Computed properties of Sc3NiPtCu3 (P-62c)

This crystal was derived from Sc3Ni2Cu3 (P-62m) by replacing 50% of the Ni by Pt in an ordered pattern.

r2SCAN: meta-GGA DFT (VASP), gave the structure
PBEsol: plane-wave DFT (VASP), relaxed for itself
PET-OMat-S: machine-learned potential, relaxed for itself

Computing times, on virtual CPUs of a shared AMD EPYC server
Method | k-points | One run
r2SCAN (VASP) | 6×6×5 | not given
r2SCAN (GPAW) | 6×6×5 | 16 min on 8 CPUs
PBEsol (VASP) | 6×6×5 | not given
OFR2 (VASP) | 6×6×5 | not given
PET-OMat-S | n/a | under 1 s on 1 CPU
One run is the wall time to compute the 16-atom cell from scratch, at fixed geometry with those k-points, plus any analysis of its bands, orbitals and charges, which differs between methods.

The properties listed below are for a state with no moment on Ni. The density of states is a broadened average over interpolated bands, and can be 20% or more from the value at the Fermi level itself. The k-mesh alone can make changes of about 3% in the density of states, so its trend here is hardly resolved.

The crystal is hexagonal (P-62c). Its primitive cell in POSCAR format:
Sc3NiPtCu3
1.0
6.5516 0 0
-3.2758 5.6738 0
0 0 7.0692
Sc Pt Ni Cu
6 2 2 6
Direct
0 0.6099 0
0 0.6099 0.5
0.6099 0 0
0.6099 0 0.5
0.3901 0.3901 0
0.3901 0.3901 0.5
0.6667 0.3333 0.25
0.3333 0.6667 0.75
0.6667 0.3333 0.75
0.3333 0.6667 0.25
0.0103 0.2299 0.25
0.9897 0.2196 0.75
0.2196 0.9897 0.25
0.2299 0.0103 0.75
0.7701 0.7804 0.25
0.7804 0.7701 0.75

At 0 K, PET-OMat-S finds no imaginary vibration at the zone centre. Its r2SCAN energy of mixing from Sc3Ni2Cu3 and Sc3Pt2Cu3 in the P-62m structure is +10 meV/atom.

Property | Method and value
Formation energy (eV/atom) | r2SCAN gives −0.480, PBEsol gives −0.452, PET-OMat-S gives −0.476
Volume per atom (Å³) | r2SCAN gives 16.42, PBEsol gives 16.03, PET-OMat-S gives 16.64
Bulk modulus (GPa) | PET-OMat-S gives 100
Density of states within 0.4 eV of E_F (states/eV per atom) | r2SCAN gives 0.67, PBEsol gives 0.72

It has no band gap in r2SCAN.